Monoclinic InGa3Te2SeS from first principles

This crystal was built from In4Te2SeS (Cm; itself made from InSe by substitution) by replacing 75% of the In by Ga in an ordered pattern.

How was it computed?
r2SCAN+D3(BJ): meta-GGA DFT (VASP), gave the structure
HSE06@PBE: hybrid DFT (GPAW), at the r2SCAN+D3(BJ) geometry
rev-vdW-DF2: plane-wave DFT (VASP), relaxed for itself

Computing times, on virtual CPUs of a shared Intel Xeon server
Method | k-points | One run
r2SCAN+D3(BJ) (VASP) | 7×4×7 | not given
r2SCAN+D3(BJ) (GPAW) | 7×4×7 | 4.9 min on 8 CPUs
rev-vdW-DF2 (VASP) | 7×4×7 | not given
r2SCAN+D4 (VASP) | 7×4×7 | not given
HSE06@PBE (GPAW) | 4×2×4 | 3.4 min on 2 CPUs
One run is the wall time to compute the 8-atom cell from scratch, at fixed geometry with those k-points, plus any analysis of its bands, orbitals and charges, which differs between methods.

Spin-orbit coupling is left out of the properties listed below, though the crystal holds Te. The formation energy's elemental references include the S8 molecule.

Where are the atoms?
{"space_group": "Cm (No. 8)", "abc_angstrom": [16.884, 3.936, 6.822], "angles": [90, 97.97, 90], "sites": [["S", "2a", 0.5502, 0, 0.1785], ["Se", "2a", 0.0645, 0, 0.6937], ["Ga", "2a", 0.8435, 0, 0.9445], ["Ga", "2a", 0.9914, 0, 0.9999], ["In", "2a", 0.3508, 0, 0.4553], ["Ga", "2a", 0.5041, 0, 0.4962], ["Te", "2a", 0.758, 0, 0.5945], ["Te", "2a", 0.2645, 0, 0.0798]]}

What does the calculation predict?
Property | r2SCAN+D3(BJ) | HSE06@PBE | rev-vdW-DF2
Band gap (eV) | 0.67 | 0.78 | 0.25
Formation energy (eV/atom) | −0.491 | n/a | −0.392
Volume per atom (Å³) | 28.06 | n/a | 28.44
Harmonic-mean electron mass (m_e) | 0.173 | n/a | n/a

In r2SCAN+D3(BJ) the gap is nearly direct.

What is known of its stability?
At 0 K, the machine-learned potential MACE-MPA-0+D3(BJ) finds no imaginary vibration in a supercell of 32 atoms. Its r2SCAN+D3(BJ) energy of mixing from In4Te2SeS and Ga4Te2SeS in the Cm structure is +41 meV/atom.